Relaxed structures: IrGe4

In IrGe4, one Ir atom in 6 was replaced by Fe, Ag or Au. All runs used one cell of 30 atoms, in which the atoms and the lattice relaxed.

IrGe4 (P3121), relaxed in r2SCAN+rVV10:
{"group": "P3_121", "cell": {"a": 6.212, "c": 7.778}, "sites": [["Ge", "3b", 0, 0.0757, "1/6"], ["Ge", "3b", 0, 0.6161, "1/6"], ["Ge", "6c", 0.2193, 0.4816, 0.9502], ["Ir", "3a", 0, 0.3169, "2/3"]]}

Fe substituting for Ir in IrGe4 (P3121), 1 in 6, relaxed in r2SCAN:
{"group": "C2", "cell": {"a": 10.774, "b": 6.203, "c": 15.543, "beta": 90.16}, "sites": [["Fe", "2b", 0, 0.3172, 0.5], ["Ge", "4c", 0.0004, 0.6118, 0.7472], ["Ge", "4c", 0.0011, 0.0721, 0.2505], ["Ge", "4c", 0.0322, 0.98, 0.5818], ["Ge", "4c", 0.037, 0.9615, 0.0838], ["Ge", "4c", 0.1099, 0.3706, 0.1429], ["Ge", "4c", 0.1106, 0.3774, 0.6334], ["Ge", "4c", 0.1253, 0.6353, 0.4738], ["Ge", "4c", 0.1313, 0.6476, 0.9746], ["Ge", "4c", 0.1902, 0.1977, 0.4212], ["Ge", "4c", 0.1924, 0.1918, 0.9163], ["Ge", "4c", 0.2382, 0.9792, 0.6897], ["Ge", "4c", 0.2428, 0.9771, 0.1937], ["Ir", "2a", 0, 0.3161, 0], ["Ir", "4c", 0.1582, 0.84, 0.8328], ["Ir", "4c", 0.1597, 0.8413, 0.3342]]}

Fe substituting for Ir in IrGe4 (P3121), 1 in 6, relaxed in PBEsol:
{"group": "C2", "cell": {"a": 10.712, "b": 6.167, "c": 15.504, "beta": 90.17}, "sites": [["Fe", "2b", 0, 0.3135, 0.5], ["Ge", "4c", 0.0005, 0.0818, 0.251], ["Ge", "4c", 0.0007, 0.6152, 0.7468], ["Ge", "4c", 0.0382, 0.973, 0.5814], ["Ge", "4c", 0.0414, 0.9582, 0.0841], ["Ge", "4c", 0.1107, 0.375, 0.1419], ["Ge", "4c", 0.1109, 0.3785, 0.6325], ["Ge", "4c", 0.1259, 0.6333, 0.4733], ["Ge", "4c", 0.1322, 0.6467, 0.9739], ["Ge", "4c", 0.1869, 0.1948, 0.4219], ["Ge", "4c", 0.1907, 0.1908, 0.9162], ["Ge", "4c", 0.2406, 0.9779, 0.6902], ["Ge", "4c", 0.2439, 0.9769, 0.1945], ["Ir", "2a", 0, 0.3144, 0], ["Ir", "4c", 0.1571, 0.8413, 0.8326], ["Ir", "4c", 0.1582, 0.8428, 0.3346]]}

Fe substituting for Ir in IrGe4 (P3121), 1 in 6, relaxed in r2SCAN+rVV10:
{"group": "C2", "cell": {"a": 10.732, "b": 6.179, "c": 15.495, "beta": 90.16}, "sites": [["Fe", "2b", 0, 0.3165, 0.5], ["Ge", "4c", 0.0004, 0.6123, 0.7471], ["Ge", "4c", 0.001, 0.0741, 0.2506], ["Ge", "4c", 0.0333, 0.9786, 0.5817], ["Ge", "4c", 0.038, 0.9608, 0.0838], ["Ge", "4c", 0.1099, 0.3714, 0.1429], ["Ge", "4c", 0.1104, 0.3775, 0.6334], ["Ge", "4c", 0.1255, 0.6351, 0.4739], ["Ge", "4c", 0.1316, 0.6477, 0.9746], ["Ge", "4c", 0.1897, 0.1972, 0.4213], ["Ge", "4c", 0.1921, 0.1917, 0.9163], ["Ge", "4c", 0.2383, 0.9788, 0.6896], ["Ge", "4c", 0.243, 0.9768, 0.1936], ["Ir", "2a", 0, 0.3158, 0], ["Ir", "4c", 0.158, 0.8403, 0.8328], ["Ir", "4c", 0.1594, 0.8416, 0.3343]]}

Fe substituting for Ir in IrGe4 (P3121), 1 in 6, relaxed in HSE06:
{"group": "C2", "cell": {"a": 10.754, "b": 6.194, "c": 15.461, "beta": 90.24}, "sites": [["Fe", "2b", 0, 0.3195, 0.5], ["Ge", "4c", 0.0001, 0.6134, 0.7471], ["Ge", "4c", 0.0019, 0.0719, 0.2504], ["Ge", "4c", 0.0316, 0.9809, 0.5818], ["Ge", "4c", 0.0369, 0.962, 0.0838], ["Ge", "4c", 0.1103, 0.3746, 0.142], ["Ge", "4c", 0.1105, 0.3808, 0.6324], ["Ge", "4c", 0.1261, 0.6318, 0.4717], ["Ge", "4c", 0.1329, 0.6457, 0.9736], ["Ge", "4c", 0.1905, 0.1958, 0.4219], ["Ge", "4c", 0.1914, 0.1912, 0.9163], ["Ge", "4c", 0.2391, 0.9773, 0.6901], ["Ge", "4c", 0.2453, 0.9761, 0.1947], ["Ir", "2a", 0, 0.318, 0], ["Ir", "4c", 0.1588, 0.8395, 0.8327], ["Ir", "4c", 0.1609, 0.8402, 0.3342]]}

Ag substituting for Ir in IrGe4 (P3121), 1 in 6, relaxed in r2SCAN:
{"group": "C2", "cell": {"a": 10.824, "b": 6.258, "c": 15.743, "beta": 90.2}, "sites": [["Ag", "2b", 0, 0.6721, 0.5], ["Ge", "4c", 0.0003, 0.3797, 0.7538], ["Ge", "4c", 0.0004, 0.9228, 0.2459], ["Ge", "4c", 0.0391, 0.0419, 0.9182], ["Ge", "4c", 0.0426, 0.0477, 0.4134], ["Ge", "4c", 0.1092, 0.6308, 0.8596], ["Ge", "4c", 0.1116, 0.6337, 0.349], ["Ge", "4c", 0.1315, 0.3502, 0.0235], ["Ge", "4c", 0.1387, 0.3304, 0.5234], ["Ge", "4c", 0.1906, 0.8112, 0.0823], ["Ge", "4c", 0.1959, 0.811, 0.5911], ["Ge", "4c", 0.2401, 0.0241, 0.8113], ["Ge", "4c", 0.2422, 0.02, 0.3039], ["Ir", "2a", 0, 0.6837, 0], ["Ir", "4c", 0.1563, 0.1592, 0.6679], ["Ir", "4c", 0.1593, 0.1593, 0.1648]]}

Ag substituting for Ir in IrGe4 (P3121), 1 in 6, relaxed in PBEsol:
{"group": "C2", "cell": {"a": 10.771, "b": 6.221, "c": 15.695, "beta": 90.12}, "sites": [["Ag", "2b", 0, 0.6753, 0.5], ["Ge", "4c", 0.0003, 0.9148, 0.2465], ["Ge", "4c", 0.0007, 0.3768, 0.7539], ["Ge", "4c", 0.0426, 0.0448, 0.9179], ["Ge", "4c", 0.0452, 0.0543, 0.4139], ["Ge", "4c", 0.11, 0.6273, 0.8605], ["Ge", "4c", 0.1115, 0.6284, 0.3512], ["Ge", "4c", 0.1329, 0.3529, 0.0247], ["Ge", "4c", 0.1418, 0.3375, 0.5251], ["Ge", "4c", 0.1892, 0.812, 0.0823], ["Ge", "4c", 0.1937, 0.8105, 0.5908], ["Ge", "4c", 0.2424, 0.0245, 0.81], ["Ge", "4c", 0.2435, 0.0196, 0.3031], ["Ir", "2a", 0, 0.6847, 0], ["Ir", "4c", 0.1561, 0.1583, 0.668], ["Ir", "4c", 0.1584, 0.1583, 0.1648]]}

Ag substituting for Ir in IrGe4 (P3121), 1 in 6, relaxed in r2SCAN+rVV10:
{"group": "C2", "cell": {"a": 10.788, "b": 6.234, "c": 15.688, "beta": 90.18}, "sites": [["Ag", "2b", 0, 0.6727, 0.5], ["Ge", "4c", 0.0002, 0.9215, 0.246], ["Ge", "4c", 0.0004, 0.3795, 0.7537], ["Ge", "4c", 0.0397, 0.0422, 0.9181], ["Ge", "4c", 0.043, 0.0492, 0.4136], ["Ge", "4c", 0.1092, 0.6302, 0.8595], ["Ge", "4c", 0.1113, 0.6329, 0.3493], ["Ge", "4c", 0.1318, 0.3502, 0.0235], ["Ge", "4c", 0.1395, 0.3317, 0.5234], ["Ge", "4c", 0.1905, 0.8111, 0.0823], ["Ge", "4c", 0.1954, 0.8106, 0.591], ["Ge", "4c", 0.2405, 0.0243, 0.8112], ["Ge", "4c", 0.2423, 0.0202, 0.304], ["Ir", "2a", 0, 0.6838, 0], ["Ir", "4c", 0.1564, 0.1591, 0.6679], ["Ir", "4c", 0.1591, 0.1591, 0.1648]]}

Ag substituting for Ir in IrGe4 (P3121), 1 in 6, relaxed in HSE06:
{"group": "C2", "cell": {"a": 10.796, "b": 6.235, "c": 15.713, "beta": 90.24}, "sites": [["Ag", "2b", 0, 0.6718, 0.5], ["Ge", "4c", 0.0001, 0.9212, 0.2458], ["Ge", "4c", 0.0003, 0.3783, 0.7539], ["Ge", "4c", 0.0402, 0.0424, 0.9182], ["Ge", "4c", 0.0438, 0.0514, 0.413], ["Ge", "4c", 0.1099, 0.6285, 0.8607], ["Ge", "4c", 0.1115, 0.6318, 0.3501], ["Ge", "4c", 0.1324, 0.3509, 0.0241], ["Ge", "4c", 0.1412, 0.3316, 0.5239], ["Ge", "4c", 0.1898, 0.8115, 0.0823], ["Ge", "4c", 0.1943, 0.8111, 0.5916], ["Ge", "4c", 0.2413, 0.0246, 0.8104], ["Ge", "4c", 0.2434, 0.0204, 0.3029], ["Ir", "2a", 0, 0.6829, 0], ["Ir", "4c", 0.1568, 0.1596, 0.668], ["Ir", "4c", 0.1594, 0.1593, 0.1647]]}

Au substituting for Ir in IrGe4 (P3121), 1 in 6, relaxed in r2SCAN:
{"group": "C2", "cell": {"a": 10.831, "b": 6.254, "c": 15.7, "beta": 90.14}, "sites": [["Au", "2b", 0, 0.6721, 0.5], ["Ge", "4c", 0.0002, 0.9214, 0.7532], ["Ge", "4c", 0.0007, 0.3791, 0.7532], ["Ge", "4c", 0.0392, 0.0407, 0.918], ["Ge", "4c", 0.0431, 0.0528, 0.4134], ["Ge", "4c", 0.1096, 0.6299, 0.8593], ["Ge", "4c", 0.1101, 0.6331, 0.3497], ["Ge", "4c", 0.1314, 0.3492, 0.0237], ["Ge", "4c", 0.1397, 0.3323, 0.5232], ["Ge", "4c", 0.1906, 0.8102, 0.0825], ["Ge", "4c", 0.1934, 0.8121, 0.5898], ["Ge", "4c", 0.2397, 0.0229, 0.8111], ["Ge", "4c", 0.2422, 0.0212, 0.3053], ["Ir", "2a", 0, 0.6825, 0], ["Ir", "4c", 0.1573, 0.1594, 0.6673], ["Ir", "4c", 0.1589, 0.1585, 0.1655]]}

Au substituting for Ir in IrGe4 (P3121), 1 in 6, relaxed in PBEsol:
{"group": "C2", "cell": {"a": 10.776, "b": 6.221, "c": 15.662, "beta": 90.1}, "sites": [["Au", "2a", 0, 0.6741, 0], ["Ge", "4c", 0.0001, 0.9143, 0.2529], ["Ge", "4c", 0.0011, 0.3765, 0.2534], ["Ge", "4c", 0.0426, 0.0441, 0.4179], ["Ge", "4c", 0.0457, 0.0572, 0.9136], ["Ge", "4c", 0.1104, 0.6267, 0.3603], ["Ge", "4c", 0.1105, 0.6283, 0.8513], ["Ge", "4c", 0.1328, 0.3522, 0.5249], ["Ge", "4c", 0.1421, 0.3369, 0.0247], ["Ge", "4c", 0.1893, 0.8115, 0.5824], ["Ge", "4c", 0.1918, 0.8119, 0.0899], ["Ge", "4c", 0.2419, 0.0237, 0.31], ["Ge", "4c", 0.2435, 0.0211, 0.8042], ["Ir", "2b", 0, 0.684, 0.5], ["Ir", "4c", 0.1568, 0.1586, 0.1676], ["Ir", "4c", 0.1582, 0.1578, 0.6655]]}

Au substituting for Ir in IrGe4 (P3121), 1 in 6, relaxed in r2SCAN+rVV10:
{"group": "C2", "cell": {"a": 10.794, "b": 6.231, "c": 15.647, "beta": 90.14}, "sites": [["Au", "2a", 0, 0.6723, 0], ["Ge", "4c", 0.0003, 0.9204, 0.2531], ["Ge", "4c", 0.0008, 0.379, 0.2532], ["Ge", "4c", 0.0397, 0.0411, 0.4179], ["Ge", "4c", 0.0435, 0.0537, 0.9135], ["Ge", "4c", 0.1096, 0.6293, 0.3593], ["Ge", "4c", 0.11, 0.6325, 0.8498], ["Ge", "4c", 0.1317, 0.3493, 0.5238], ["Ge", "4c", 0.1404, 0.3328, 0.0232], ["Ge", "4c", 0.1905, 0.8102, 0.5825], ["Ge", "4c", 0.1929, 0.8118, 0.0898], ["Ge", "4c", 0.2401, 0.0232, 0.311], ["Ge", "4c", 0.2422, 0.0215, 0.8055], ["Ir", "2b", 0, 0.6828, 0.5], ["Ir", "4c", 0.1572, 0.1592, 0.1673], ["Ir", "4c", 0.1588, 0.1583, 0.6656]]}

Au substituting for Ir in IrGe4 (P3121), 1 in 6, relaxed in HSE06:
{"group": "C2", "cell": {"a": 10.801, "b": 6.232, "c": 15.667, "beta": 90.19}, "sites": [["Au", "2a", 0, 0.6712, 0], ["Ge", "4c", 0.0003, 0.9203, 0.2533], ["Ge", "4c", 0.0007, 0.378, 0.2533], ["Ge", "4c", 0.0402, 0.0412, 0.418], ["Ge", "4c", 0.044, 0.0557, 0.9131], ["Ge", "4c", 0.1103, 0.6314, 0.8507], ["Ge", "4c", 0.1104, 0.6275, 0.3604], ["Ge", "4c", 0.1323, 0.3499, 0.5244], ["Ge", "4c", 0.1418, 0.3331, 0.0235], ["Ge", "4c", 0.1899, 0.8105, 0.5825], ["Ge", "4c", 0.1918, 0.8124, 0.0902], ["Ge", "4c", 0.2409, 0.0234, 0.3101], ["Ge", "4c", 0.2431, 0.0218, 0.8046], ["Ir", "2b", 0, 0.6817, 0.5], ["Ir", "4c", 0.1576, 0.1599, 0.1673], ["Ir", "4c", 0.159, 0.1585, 0.6655]]}
